In3Al3P3SbAs2 (P31m)

This crystal was derived from InAlPAs (P3m1; itself made from InP by substitution) by replacing 33.3% of the As by Sb in an ordered pattern.

PBE: plane-wave DFT (GPAW), gave the structure
HSE03: hybrid DFT (our DFT code), at the PBE geometry
PET-OMat-S: machine-learned potential, relaxed for itself

Computing times, on virtual CPUs of a shared Intel Xeon (Granite Rapids) server
Method | k-points | One run
PBE (GPAW) | 5×5×5 | 4.7 min on 6 CPUs
LAK (VASP) | 5×5×5 | not given
HSE03 (our DFT code) | 3×3×3 | not given
PET-OMat-S | n/a | under 1 s on 1 CPU
One run is the wall time to compute the 12-atom cell from scratch, at fixed geometry with those k-points, plus any analysis of its bands, orbitals and charges, which differs between methods.

The formation energy's elemental references include orthorhombic P.

Property | Method and value
Band gap (eV) | PBE gives 0.31, HSE03 gives 0.83
Formation energy (eV/atom) | PBE gives −0.290, PET-OMat-S gives −0.276
Volume per atom (Å³) | PBE gives 25.76, PET-OMat-S gives 25.89
Bulk modulus (GPa) | PET-OMat-S gives 58

In PBE the gap is direct in this ordered cell; the valence edge is mainly As p and Sb p; the conduction edge is mainly Al s and P s. The tight-binding model GFN1-xTB has no result, as it failed a test of convergence.

At 0 K, PBE in our DFT code finds no imaginary vibration at the zone centre.

The crystal is trigonal (P31m). Its primitive cell in extended XYZ format, in Å:
12
Lattice="0 0 6.8989 0 7.1934 0 -6.2296 -3.5967 0" pbc="T T T"
Al -4.153 -2.398 6.712
Al -2.077 1.199 6.863
Al 0 4.796 6.863
P -0.027 -0.015 6.142
P -4.153 0.031 6.142
P -2.05 3.581 6.142
Sb -4.153 -2.398 2.466
As -2.077 1.199 2.452
As 0 4.796 2.452
In -0.104 -0.06 3.561
In -4.153 0.12 3.561
In -1.973 3.537 3.561